Relaxed structures: Li4SrP2

In Li4SrP2, every Li atom was replaced by Ag, In or Au. Each began in the structure of Li4SrP2, and the atoms and the lattice relaxed within its symmetry.

Li4SrP2 (R-3m), relaxed in LAK (VASP):
{"group": "R-3m", "cell": {"a": 4.286, "c": 23.592}, "sites": [["Li", "6c", 0, 0, 0.1375], ["Li", "6c", 0, 0, 0.4294], ["P", "6c", 0, 0, 0.2455], ["Sr", "3a", 0, 0, 0]]}

Li4SrP2 (R-3m), relaxed in PBE (CP2K):
{"group": "R-3m", "cell": {"a": 4.297, "c": 23.619}, "sites": [["Li", "6c", 0, 0, 0.1382], ["Li", "6c", 0, 0, 0.4308], ["P", "6c", 0, 0, 0.2457], ["Sr", "3a", 0, 0, 0]]}

Ag4SrP2 (R-3m), unstable to distortion according to a learned potential, relaxed in LDA (VASP):
{"group": "R-3m", "cell": {"a": 4.367, "c": 23.432}, "sites": [["Ag", "6c", 0, 0, 0.1459], ["Ag", "6c", 0, 0, 0.4275], ["P", "6c", 0, 0, 0.255], ["Sr", "3a", 0, 0, 0]]}

Ag4SrP2 (R-3m), unstable to distortion according to a learned potential, relaxed in PBE (CP2K):
{"group": "R-3m", "cell": {"a": 4.514, "c": 24.155}, "sites": [["Ag", "6c", 0, 0, 0.1464], ["Ag", "6c", 0, 0, 0.4278], ["P", "6c", 0, 0, 0.255], ["Sr", "3a", 0, 0, 0]]}

Au4SrP2 (R-3m), unstable to distortion according to a learned potential, relaxed in LDA (VASP):
{"group": "R-3m", "cell": {"a": 4.365, "c": 23.931}, "sites": [["Au", "6c", 0, 0, 0.1476], ["Au", "6c", 0, 0, 0.4208], ["P", "6c", 0, 0, 0.2535], ["Sr", "3a", 0, 0, 0]]}

Au4SrP2 (R-3m), unstable to distortion according to a learned potential, relaxed in LAK (VASP):
{"group": "R-3m", "cell": {"a": 4.579, "c": 24.859}, "sites": [["Au", "6c", 0, 0, 0.1552], ["Au", "6c", 0, 0, 0.4161], ["P", "6c", 0, 0, 0.2543], ["Sr", "3a", 0, 0, 0]]}

Au4SrP2 (R-3m), unstable to distortion according to a learned potential, relaxed in PBE (CP2K):
{"group": "R-3m", "cell": {"a": 4.478, "c": 24.67}, "sites": [["Au", "6c", 0, 0, 0.1488], ["Au", "6c", 0, 0, 0.4204], ["P", "6c", 0, 0, 0.2522], ["Sr", "3a", 0, 0, 0]]}

In4SrP2 (R-3m), held on the lattice of Li4SrP2, relaxed in PBEsol (Quantum ESPRESSO):
{"group": "R-3m", "cell": {"a": 4.251, "c": 23.247}, "sites": [["In", "6c", 0, 0, 0.1444], ["In", "6c", 0, 0, 0.4184], ["P", "6c", 0, 0, 0.2795], ["Sr", "3a", 0, 0, 0]]}

In4SrP2 (R-3m), held on the lattice of Li4SrP2, relaxed in LDA (VASP):
{"group": "R-3m", "cell": {"a": 4.209, "c": 23.006}, "sites": [["In", "6c", 0, 0, 0.1442], ["In", "6c", 0, 0, 0.4185], ["P", "6c", 0, 0, 0.2797], ["Sr", "3a", 0, 0, 0]]}

In4SrP2 (R-3m), held on the lattice of Li4SrP2, relaxed in PBE (CP2K):
{"group": "R-3m", "cell": {"a": 4.298, "c": 23.617}, "sites": [["In", "6c", 0, 0, 0.1444], ["In", "6c", 0, 0, 0.4185], ["P", "6c", 0, 0, 0.279], ["Sr", "3a", 0, 0, 0]]}
